Relaxed structures: Nb4VC2N3

In Nb4VC2N3, one V atom in 4 was replaced by Ti or Mn. All runs used one cell of 40 atoms, in which the atoms and the lattice relaxed.

Nb4VC2N3 (P-6m2), relaxed in PBE (Quantum ESPRESSO):
{"group": "P-6m2", "cell": {"a": 2.964, "c": 14.119}, "sites": [["C", "2g", 0, 0, 0.4072], ["N", "1a", 0, 0, 0], ["N", "2g", 0, 0, 0.2012], ["Nb", "2i", "2/3", "1/3", 0.1019], ["Nb", "2i", "2/3", "1/3", 0.3071], ["V", "1f", "2/3", "1/3", 0.5]]}

Ti substituting for V in Nb4VC2N3 (P-6m2), 1 in 4, spin-polarized, relaxed in PBE (Quantum ESPRESSO):
{"group": "P-6m2", "cell": {"a": 5.944, "c": 14.14}, "sites": [["C", "2h", "1/3", "2/3", 0.4087], ["C", "6n", 0.3396, 0.1698, 0.4044], ["N", "1c", "1/3", "2/3", 0], ["N", "2h", "1/3", "2/3", 0.2001], ["N", "3j", 0.3331, 0.1665, 0], ["N", "6n", 0.3339, 0.1669, 0.2007], ["Nb", "2g", 0, 0, 0.1017], ["Nb", "2g", 0, 0, 0.3058], ["Nb", "6n", 0.0001, 0.5, 0.1017], ["Nb", "6n", 0.0003, 0.5001, 0.3066], ["Ti", "1b", 0, 0, 0.5], ["V", "3k", 0.5035, 0.007, 0.5]]}

Mn substituting for V in Nb4VC2N3 (P-6m2), 1 in 4, spin-polarized, relaxed in PBE (Quantum ESPRESSO):
{"group": "P-6m2", "cell": {"a": 5.914, "c": 14.103}, "sites": [["C", "2h", "1/3", "2/3", 0.4068], ["C", "6n", 0.3317, 0.1659, 0.4098], ["Mn", "1b", 0, 0, 0.5], ["N", "1c", "1/3", "2/3", 0], ["N", "2h", "1/3", "2/3", 0.2018], ["N", "3j", 0.3336, 0.1668, 0], ["N", "6n", 0.332, 0.166, 0.2017], ["Nb", "2g", 0, 0, 0.1022], ["Nb", "2g", 0, 0, 0.3083], ["Nb", "6n", 0.0015, 0.5008, 0.3073], ["Nb", "6n", 0.5001, 0.0002, 0.1021], ["V", "3k", 0.0014, 0.5007, 0.5]]}
